Relaxed structures: CoTi

Films of CoTi with (110) faces were cut to different thicknesses. Each has the bulk's composition, and bare surfaces. The in-plane lattice was held at the bulk's, and all atoms relaxed.

CoTi (Pm-3m), spin-polarized, relaxed in PBE (Quantum ESPRESSO):
{"group": "Pm-3m", "cell": {"a": 2.971}, "sites": [["Co", "1b", 0.5, 0.5, 0.5], ["Ti", "1a", 0, 0, 0]]}

The (110) surface of CoTi (Pm-3m), 4.2 Å film, spin-polarized, relaxed in PBE (Quantum ESPRESSO):
4
Lattice="2.9708 0 0 0 4.2013 0 0 0 15.1068" pbc="T T F"
Ti 0 2.101 6.478
Co 1.485 0 6.756
Co 1.485 2.101 8.351
Ti 0 0 8.629

The (110) surface of CoTi (Pm-3m), 6.3 Å film, spin-polarized, relaxed in PBE (Quantum ESPRESSO):
6
Lattice="2.9708 0 0 0 4.2013 0 0 0 17.2135" pbc="T T F"
Ti 0 2.101 6.445
Co 1.485 0 6.715
Ti 0 0 8.607
Co 1.485 2.101 8.607
Co 1.485 0 10.498
Ti 0 2.101 10.769

The (110) surface of CoTi (Pm-3m), 8.4 Å film, spin-polarized, relaxed in PBE (Quantum ESPRESSO):
8
Lattice="2.9708 0 0 0 4.2013 0 0 0 19.3203" pbc="T T F"
Ti 0 2.101 6.437
Co 1.485 0 6.734
Ti 0 0 8.594
Co 1.485 2.101 8.568
Ti 0 2.101 10.726
Co 1.485 0 10.752
Co 1.485 2.101 12.587
Ti 0 0 12.883

The (110) surface of CoTi (Pm-3m), 10.5 Å film, spin-polarized, relaxed in PBE (Quantum ESPRESSO):
10
Lattice="2.9708 0 0 0 4.2013 0 0 0 21.4271" pbc="T T F"
Ti 0 2.101 6.425
Co 1.485 0 6.726
Ti 0 0 8.584
Co 1.485 2.101 8.568
Co 1.485 0 10.714
Ti 0 2.101 10.714
Ti 0 0 12.843
Co 1.485 2.101 12.859
Co 1.485 0 14.701
Ti 0 2.101 15.002
